Relaxed structures: Zr3N4

One point defect at a time was put into Zr3N4: N vacancy; Zr vacancy (4-fold site); F interstitial. The perfect cell has 28 atoms. Its lattice was held, and the atoms relaxed.

Zr3N4 (I41/amd), relaxed in PBE (Quantum ESPRESSO):
{"group": "I4_1/amd", "origin": 2, "cell": {"a": 6.477, "c": 9.16}, "sites": [["N", "16h", 0, 0.0158, 0.7578], ["Zr", "4b", 0, 0.25, 0.375], ["Zr", "8c", 0, 0, 0]]}

A neutral N vacancy in Zr3N4 (I41/amd), 28-atom cell, relaxed in PBE (Quantum ESPRESSO):
27
Lattice="4.58 0 4.58 4.58 0 -4.58 0 9.16 0" pbc="T T T"
N 3.509 1.057 -3.509
N 3.38 5.819 -3.356
Zr 2.307 2.278 -2.273
N 5.781 1.202 -1.245
N 1.224 5.819 -1.2
N 3.34 7.955 -1.24
N 1.071 1.057 -1.071
Zr 5.74 3.43 -1.122
N 3.515 3.515 -1.065
Zr 3.449 5.726 -1.131
N 5.67 5.661 -1.061
Zr 4.554 0.003 -0.026
Zr 1.126 1.255 1.126
N 5.667 3.491 1.087
N 3.519 5.661 1.09
Zr 7.935 8.018 1.132
N 3.335 1.202 1.201
N 1.214 3.366 1.214
Zr 3.458 3.43 1.16
Zr 5.745 5.683 1.165
N 5.797 7.955 1.217
Zr 2.336 6.819 2.336
Zr 3.427 1.133 3.427
N 3.37 3.358 3.37
Zr 5.712 8.018 3.355
N 3.509 8.061 3.509
Zr 4.579 4.601 4.579

A neutral Zr vacancy (4-fold site) in Zr3N4 (I41/amd), 28-atom cell, spin-polarized, relaxed in PBE (Quantum ESPRESSO):
{"group": "P-4m2", "cell": {"a": 6.477, "c": 9.16}, "sites": [["N", "4j", 0, 0.2338, 0.1199], ["N", "4j", 0, 0.2916, 0.6448], ["N", "4k", 0.2352, 0.5, 0.8716], ["N", "4k", 0.2659, 0.5, 0.3833], ["Zr", "1b", 0.5, 0.5, 0], ["Zr", "2g", 0, 0.5, 0.2547], ["Zr", "4j", 0, 0.2507, 0.8744], ["Zr", "4k", 0.2482, 0.5, 0.6268]]}

A neutral F interstitial in Zr3N4 (I41/amd), 28-atom cell, relaxed in PBE (Quantum ESPRESSO):
29
Lattice="4.58 0 4.58 4.58 0 -4.58 0 9.16 0" pbc="T T T"
N 5.519 8.112 -3.568
N 5.182 5.507 -2.233
N 5.752 1.264 -1.265
Zr 5.711 3.532 -1.274
N 3.305 7.919 -1.262
Zr 7.97 1.185 -1.181
N 3.473 3.529 -1.144
Zr 3.338 5.753 -1.072
N 7.981 8.109 -1.047
N 5.638 5.764 -0.909
Zr 4.568 9.148 -0.078
Zr 0.06 4.514 0.007
N 8.006 1.107 1.048
N 1.261 3.241 1.04
Zr 3.453 3.299 1.025
N 5.643 3.523 1.025
N 3.4 5.636 1.044
F 7.719 5.801 0.966
Zr 1.135 1.129 1.123
Zr 7.877 8.218 1.141
N 3.345 1.151 1.179
Zr 5.456 5.713 1.196
N 5.708 7.934 1.215
Zr 2.198 6.946 2.156
Zr 6.787 2.306 2.278
N 3.36 3.425 3.307
N 5.729 5.756 3.361
Zr 5.591 8.046 3.416
N 5.599 1.05 3.462
